Relaxed structures: Re3MoO12

One point defect at a time was put into Re3MoO12: O vacancy (next to 1 Mo and 1 Re); O vacancy (next to 2 Re); Re vacancy. The perfect cell has 32 atoms. Its lattice was held, and the atoms relaxed.

A neutral O vacancy (next to 1 Mo and 1 Re) in Re3MoO12 (Im-3m), 32-atom cell, relaxed in LDA (VASP):
{"group": "P4mm", "cell": {"a": 7.508, "c": 7.508}, "sites": [["Mo", "1a", 0, 0, 0.2617], ["Mo", "1b", 0.5, 0.5, 0.7495], ["O", "1a", 0, 0, 0.5002], ["O", "1b", 0.5, 0.5, 0.001], ["O", "1b", 0.5, 0.5, 0.4986], ["O", "2c", 0, 0.5, 0.001], ["O", "2c", 0, 0.5, 0.4989], ["O", "4e", 0, 0.2467, 0.7572], ["O", "4e", 0, 0.2473, 0.2426], ["O", "4f", 0.2479, 0.5, 0.7499], ["O", "4f", 0.2494, 0.5, 0.25], ["Re", "1a", 0, 0, 0.7407], ["Re", "1b", 0.5, 0.5, 0.2497], ["Re", "2c", 0, 0.5, 0.2491], ["Re", "2c", 0, 0.5, 0.7515]]}

A neutral O vacancy (next to 2 Re) in Re3MoO12 (Im-3m), 32-atom cell, relaxed in LDA (VASP):
{"group": "P-4m2", "cell": {"a": 7.508, "c": 7.508}, "sites": [["Mo", "2g", 0, 0.5, 0.7411], ["O", "1a", 0, 0, 0], ["O", "1b", 0.5, 0.5, 0], ["O", "1d", 0, 0, 0.5], ["O", "2g", 0, 0.5, 0.4944], ["O", "2g", 0, 0.5, 0.9944], ["O", "4j", 0, 0.2495, 0.747], ["O", "4j", 0, 0.2506, 0.247], ["O", "4k", 0.2518, 0.5, 0.2511], ["O", "4k", 0.2555, 0.5, 0.7359], ["Re", "2e", 0, 0, 0.2499], ["Re", "2f", 0.5, 0.5, 0.2413], ["Re", "2g", 0, 0.5, 0.2444]]}

A neutral Re vacancy in Re3MoO12 (Im-3m), 32-atom cell, relaxed in LDA (VASP):
{"group": "P4/mmm", "cell": {"a": 7.508, "c": 7.508}, "sites": [["Mo", "1a", 0, 0, 0], ["Mo", "1d", 0.5, 0.5, 0.5], ["O", "2g", 0, 0, 0.2374], ["O", "2h", 0.5, 0.5, 0.2467], ["O", "4i", 0, 0.5, 0.2462], ["O", "4l", 0, 0.2562, 0], ["O", "4m", 0, 0.2613, 0.5], ["O", "4n", 0.2514, 0.5, 0], ["O", "4o", 0.2521, 0.5, 0.5], ["Re", "1c", 0.5, 0.5, 0], ["Re", "2e", 0, 0.5, 0.5], ["Re", "2f", 0, 0.5, 0]]}
